Relaxed structures: GaAl2N3

In GaAl2N3, one N atom in 24 (site 5 of 6) was replaced by C or P. All runs used one cell of 48 atoms, in which the atoms and the lattice relaxed.

C substituting for N (site 5 of 6) in GaAl2N3 (P3m1), 1 in 24, relaxed in PBE (VASP):
{"group": "P3m1", "cell": {"a": 6.314, "c": 15.388}, "sites": [["Al", "1a", 0, 0, 0.1709], ["Al", "1a", 0, 0, 0.5034], ["Al", "1a", 0, 0, 0.8296], ["Al", "1b", "1/3", "2/3", 0.6657], ["Al", "3d", 0.0003, 0.5001, 0.5037], ["Al", "3d", 0.0003, 0.5001, 0.8284], ["Al", "3d", 0.333, 0.1665, 0.6662], ["Al", "3d", 0.5005, 0.001, 0.1678], ["C", "1a", 0, 0, 0.0433], ["Ga", "1b", "1/3", "2/3", 0.3349], ["Ga", "1b", "1/3", "2/3", 0.9973], ["Ga", "3d", 0.3332, 0.1666, 0.9951], ["Ga", "3d", 0.3345, 0.1672, 0.3358], ["N", "1a", 0, 0, 0.3793], ["N", "1a", 0, 0, 0.7052], ["N", "1b", "1/3", "2/3", 0.2049], ["N", "1b", "1/3", "2/3", 0.542], ["N", "1b", "1/3", "2/3", 0.8678], ["N", "3d", 0.0006, 0.5003, 0.7045], ["N", "3d", 0.0008, 0.5004, 0.3798], ["N", "3d", 0.3332, 0.1666, 0.5421], ["N", "3d", 0.3356, 0.1678, 0.8661], ["N", "3d", 0.3358, 0.1679, 0.2071], ["N", "3d", 0.5003, 0.0006, 0.0421]]}

P substituting for N (site 5 of 6) in GaAl2N3 (P3m1), 1 in 24, relaxed in PBE (VASP):
{"group": "P3m1", "cell": {"a": 6.371, "c": 15.465}, "sites": [["Al", "1a", 0, 0, 0.1906], ["Al", "1a", 0, 0, 0.5032], ["Al", "1a", 0, 0, 0.8294], ["Al", "1b", "1/3", "2/3", 0.6646], ["Al", "3d", 0.0011, 0.5006, 0.505], ["Al", "3d", 0.0017, 0.5009, 0.8253], ["Al", "3d", 0.3321, 0.1661, 0.6655], ["Al", "3d", 0.501, 0.0019, 0.1675], ["Ga", "1b", "1/3", "2/3", 0.3352], ["Ga", "1b", "1/3", "2/3", 0.9976], ["Ga", "3d", 0.3397, 0.1698, 0.3391], ["Ga", "3d", 0.3601, 0.18, 0.9901], ["N", "1a", 0, 0, 0.3785], ["N", "1a", 0, 0, 0.7046], ["N", "1b", "1/3", "2/3", 0.2046], ["N", "1b", "1/3", "2/3", 0.542], ["N", "1b", "1/3", "2/3", 0.8659], ["N", "3d", 0.0011, 0.5006, 0.7021], ["N", "3d", 0.0028, 0.5014, 0.3817], ["N", "3d", 0.3325, 0.1662, 0.5417], ["N", "3d", 0.3389, 0.1695, 0.8619], ["N", "3d", 0.3406, 0.1703, 0.2113], ["N", "3d", 0.5006, 0.0012, 0.0417], ["P", "1a", 0, 0, 0.0456]]}
